Relaxed structures: Ag4BiSb

One point defect at a time was put into Ag4BiSb: Ag-on-Sb antisite; Bi-on-Sb antisite. The perfect cell has 48 atoms. Its lattice was held, and the atoms relaxed.

Ag4BiSb (F-43m), relaxed in r2SCAN+rVV10:
{"group": "F-43m", "cell": {"a": 7.936}, "sites": [["Ag", "16e", 0.125, 0.125, 0.375], ["Bi", "4a", 0, 0, 0], ["Sb", "4d", 0.25, 0.25, 0.75]]}

A neutral Ag-on-Sb antisite in Ag4BiSb (F-43m), 48-atom cell, relaxed in r2SCAN:
{"group": "F-43m", "cell": {"a": 15.975}, "sites": [["Ag", "4d", 0.25, 0.25, 0.75], ["Ag", "16e", 0.0623, 0.0623, 0.9377], ["Ag", "16e", 0.0623, 0.0623, 0.4377], ["Ag", "48h", 0.0617, 0.1871, 0.3129], ["Ag", "48h", 0.0639, 0.1878, 0.8122], ["Bi", "16e", 0.1292, 0.1292, 0.1292], ["Bi", "16e", 0.1323, 0.1323, 0.6323], ["Sb", "4c", 0.25, 0.25, 0.25], ["Sb", "24f", 0, 0, 0.2507]]}

A neutral Ag-on-Sb antisite in Ag4BiSb (F-43m), 48-atom cell, relaxed in PBEsol:
{"group": "F-43m", "cell": {"a": 15.77}, "sites": [["Ag", "4d", 0.25, 0.25, 0.75], ["Ag", "16e", 0.0625, 0.0625, 0.4375], ["Ag", "16e", 0.0625, 0.0625, 0.9375], ["Ag", "48h", 0.0624, 0.1875, 0.3125], ["Ag", "48h", 0.0639, 0.1879, 0.8121], ["Bi", "16e", 0.1259, 0.1259, 0.1259], ["Bi", "16e", 0.1302, 0.1302, 0.6302], ["Sb", "4c", 0.25, 0.25, 0.25], ["Sb", "24f", 0, 0, 0.2514]]}

A neutral Ag-on-Sb antisite in Ag4BiSb (F-43m), 48-atom cell, relaxed in r2SCAN+rVV10:
{"group": "F-43m", "cell": {"a": 15.871}, "sites": [["Ag", "4d", 0.25, 0.25, 0.75], ["Ag", "16e", 0.0623, 0.0623, 0.9377], ["Ag", "16e", 0.0623, 0.0623, 0.4377], ["Ag", "48h", 0.0618, 0.1872, 0.3128], ["Ag", "48h", 0.0638, 0.1877, 0.8123], ["Bi", "16e", 0.1287, 0.1287, 0.1287], ["Bi", "16e", 0.1321, 0.1321, 0.6321], ["Sb", "4c", 0.25, 0.25, 0.25], ["Sb", "24f", 0, 0, 0.2519]]}

A neutral Bi-on-Sb antisite in Ag4BiSb (F-43m), 48-atom cell, relaxed in r2SCAN:
{"group": "F-43m", "cell": {"a": 15.975}, "sites": [["Ag", "16e", 0.0625, 0.0625, 0.4375], ["Ag", "16e", 0.0628, 0.0628, 0.9372], ["Ag", "48h", 0.0622, 0.1871, 0.3129], ["Ag", "48h", 0.0628, 0.188, 0.812], ["Bi", "4d", 0.25, 0.25, 0.75], ["Bi", "16e", 0.1218, 0.1218, 0.6218], ["Bi", "16e", 0.126, 0.126, 0.126], ["Sb", "4c", 0.25, 0.25, 0.25], ["Sb", "24f", 0, 0, 0.2352]]}

A neutral Bi-on-Sb antisite in Ag4BiSb (F-43m), 48-atom cell, relaxed in PBEsol:
{"group": "F-43m", "cell": {"a": 15.77}, "sites": [["Ag", "16e", 0.0624, 0.0624, 0.9376], ["Ag", "16e", 0.0626, 0.0626, 0.4374], ["Ag", "48h", 0.062, 0.1873, 0.8127], ["Ag", "48h", 0.0626, 0.1875, 0.3125], ["Bi", "4d", 0.25, 0.25, 0.75], ["Bi", "16e", 0.1236, 0.1236, 0.6236], ["Bi", "16e", 0.1252, 0.1252, 0.1252], ["Sb", "4c", 0.25, 0.25, 0.25], ["Sb", "24f", 0, 0, 0.2489]]}

A neutral Bi-on-Sb antisite in Ag4BiSb (F-43m), 48-atom cell, relaxed in r2SCAN+rVV10:
{"group": "F-43m", "cell": {"a": 15.871}, "sites": [["Ag", "16e", 0.0625, 0.0625, 0.4375], ["Ag", "16e", 0.0627, 0.0627, 0.9373], ["Ag", "48h", 0.0623, 0.1872, 0.3128], ["Ag", "48h", 0.0626, 0.1878, 0.8122], ["Bi", "4d", 0.25, 0.25, 0.75], ["Bi", "16e", 0.1221, 0.1221, 0.6221], ["Bi", "16e", 0.1259, 0.1259, 0.1259], ["Sb", "4c", 0.25, 0.25, 0.25], ["Sb", "24f", 0, 0, 0.2383]]}
